Computed properties of NbMo3S2Se6 (P-6m2)

This crystal was modelled from TaW3S2Se6 (P-6m2; itself made from WSe2 by substitution) by replacing Ta by Nb, then replacing W by Mo.

How was it computed?
Structure relaxed by rev-vdW-DF2 in the program VASP. Also run on that structure: the hybrid HSE06+D3(BJ) (VASP).

Computing times, on virtual CPUs of a shared Intel Xeon server
Method | k-points | One run
rev-vdW-DF2 (VASP) | 12×12×2 | 3.1 min on 16 CPUs
MS0 (VASP) | 12×12×2 | 10 min on 2 CPUs
HSE06+D3(BJ) (VASP) | 12×12×2 | 56 min on 16 CPUs
One run is the wall time to compute the 12-atom cell from scratch, at fixed geometry with those k-points, plus any analysis of its bands, orbitals and charges, which differs between methods. HSE06+D3(BJ) (VASP) takes its exact exchange from every second k-point along each axis.

The formation energy's elemental references include the S8 molecule. HSE06+D3(BJ) tends to make a metal's bands too wide and its moments too large, so a GGA is often nearer to measurement. The density of states is a broadened average over interpolated bands, and can be 20% or more from the value at the Fermi level itself.

Where are the atoms?
Hexagonal, P-6m2 (No. 187), with a = 3.302 Å, c = 25.622 Å
S 2i (2/3, 1/3, 0.3136)
Se 2h (1/3, 2/3, 0.4321), 2i (2/3, 1/3, 0.1887), 2h (1/3, 2/3, 0.0655)
Nb 1f (2/3, 1/3, 1/2)
Mo 2h (1/3, 2/3, 0.2546), 1e (2/3, 1/3, 0)

What does the calculation predict?
Property | Method and value
Formation energy (eV/atom) | rev-vdW-DF2 gives −0.795
Volume per atom (Å³) | rev-vdW-DF2 gives 20.16
Density of states within 0.4 eV of E_F (states/eV per atom) | rev-vdW-DF2 gives 0.21, HSE06+D3(BJ) gives 0.14

It has no band gap in rev-vdW-DF2, and the states at the Fermi level are mainly Nb d and Se p. It has none in HSE06+D3(BJ) either.